Crystal record: CoPt6Pd5 (Cmmm)

This crystal was derived from CoPt6Ni5 (Cmmm) by replacing Ni by Pd.

Method
VASP relaxed the cell in PBEsol, with PBE PAW potentials (Co, Pd, Pt), a 500 eV cutoff, Gaussian smearing of 0.1 eV. That geometry also served for r2SCAN (VASP) and TASK (VASP). A copy was also relaxed with the machine-learned potential PET-OMat-S.

Computing times, on virtual CPUs of a shared Intel Xeon server
Method | k-points | One run
PBEsol (VASP) | 9×9×5 | not given
r2SCAN (VASP) | 9×9×5 | not given
TASK (VASP) | 9×9×5 | not given
PET-OMat-S | n/a | under 1 s on 1 CPU
PBEsol+DMFT (w2dynamics) | 10×10×4 | 19 min on 16 CPUs
One run is the wall time to compute the 12-atom cell from scratch, at fixed geometry with those k-points, plus any analysis of its bands, orbitals and charges, which differs between methods. DMFT's k-points and times are for primitive cells, which can have fewer atoms, and one run covers its bands and all the iterations of its loop.

TASK is a meta-GGA for band gaps, whose exchange depends strongly on the kinetic energy density, with LDA correlation. The density of states is a broadened average over interpolated bands, and can be 20% or more from the value at the Fermi level itself. The spins were started parallel, and another order may lie lower.

Structure
{"space_group": "Cmmm (No. 65)", "abc_angstrom": [3.85, 11.605, 7.774], "angles": [90, 90, 90], "sites": [["Co", "2a", 0, 0, 0], ["Pd", "2d", 0, 0, 0.5], ["Pd", "4i", 0, 0.3366, 0], ["Pd", "4j", 0, 0.334, 0.5], ["Pt", "4l", 0, 0.5, 0.2421], ["Pt", "8n", 0, 0.1648, 0.2461]]}

Properties
Property | Method and value
Spin moment per atom (μB) | PBEsol gives 0.38, r2SCAN gives 0.47, TASK gives 0.54
Volume per atom (Å³) | PBEsol gives 14.47, PET-OMat-S gives 15.11
Bulk modulus (GPa) | PET-OMat-S gives 202
Density of states within 0.4 eV of E_F (states/eV per atom) | PBEsol gives 1.41, r2SCAN gives 1.11, TASK gives 1.06

It has no band gap in PBEsol, and the states at the Fermi level are mainly Pt d and Pd d. The force field EAM disagrees on the bulk modulus, giving 270 GPa. Dynamical mean-field theory (PBEsol+DMFT in w2dynamics; U = 7.3 eV and J = 0.88 eV on Co d; U = 5.1 eV and J = 0.7 eV on Pd d) describes the paramagnet at 600 K. Such results depend on U and J. The paramagnet is a metal whose carriers scatter off the localised d electrons of Co, so no mass enhancement is given. It has unscreened d moments of up to 1.7 μB.

Stability
At 0 K, PET-OMat-S finds no imaginary vibration in a supercell of 48 atoms.